Relaxed structures: Ge3Si

One point defect at a time was put into Ge3Si: Si vacancy; Ge-on-Si antisite; Ge interstitial. The perfect cell has 28 atoms. Its lattice was held, and the atoms relaxed.

A neutral Si vacancy in Ge3Si (R3m), 28-atom cell, relaxed in PBEsol (GPAW):
{"group": "R3", "cell": {"a": 10.516, "c": 19.459}, "sites": [["Ge", "3a", 0, 0, 0.255], ["Ge", "3a", 0, 0, 0.662], ["Ge", "3a", 0, 0, 0.7879], ["Ge", "9b", 0.0441, 0.818, 0.3234], ["Ge", "9b", 0.0456, 0.8081, 0.9509], ["Ge", "9b", 0.0464, 0.8109, 0.4531], ["Ge", "9b", 0.1419, 0.4267, 0.2859], ["Ge", "9b", 0.1443, 0.432, 0.6657], ["Ge", "9b", 0.1635, 0.4551, 0.795], ["Si", "9b", 0.0522, 0.8087, 0.8263], ["Si", "9b", 0.138, 0.4236, 0.1611]]}

A neutral Ge-on-Si antisite in Ge3Si (R3m), 28-atom cell, relaxed in PBEsol (GPAW):
{"group": "R3", "cell": {"a": 10.516, "c": 19.459}, "sites": [["Ge", "3a", 0, 0, 0.1607], ["Ge", "3a", 0, 0, 0.2863], ["Ge", "3a", 0, 0, 0.6606], ["Ge", "3a", 0, 0, 0.7873], ["Ge", "9b", 0.0469, 0.8087, 0.4541], ["Ge", "9b", 0.0479, 0.809, 0.3277], ["Ge", "9b", 0.0479, 0.8098, 0.951], ["Ge", "9b", 0.1399, 0.4245, 0.7866], ["Ge", "9b", 0.1425, 0.4278, 0.6604], ["Ge", "9b", 0.1432, 0.4287, 0.2838], ["Si", "9b", 0.0469, 0.8097, 0.8276], ["Si", "9b", 0.1429, 0.4295, 0.1604]]}

A neutral Ge interstitial in Ge3Si (R3m), 28-atom cell, relaxed in PBEsol (GPAW):
{"group": "R3", "cell": {"a": 10.516, "c": 19.459}, "sites": [["Ge", "3a", 0, 0, 0.0009], ["Ge", "3a", 0, 0, 0.1513], ["Ge", "3a", 0, 0, 0.3722], ["Ge", "3a", 0, 0, 0.4976], ["Ge", "9b", 0.0475, 0.812, 0.6639], ["Ge", "9b", 0.0485, 0.8041, 0.0398], ["Ge", "9b", 0.0545, 0.7859, 0.167], ["Ge", "9b", 0.1388, 0.4356, 0.4998], ["Ge", "9b", 0.1424, 0.4302, 0.9971], ["Ge", "9b", 0.1428, 0.4288, 0.374], ["Si", "3a", 0, 0, 0.8759], ["Si", "9b", 0.07, 0.8325, 0.5421], ["Si", "9b", 0.1478, 0.4336, 0.8751]]}
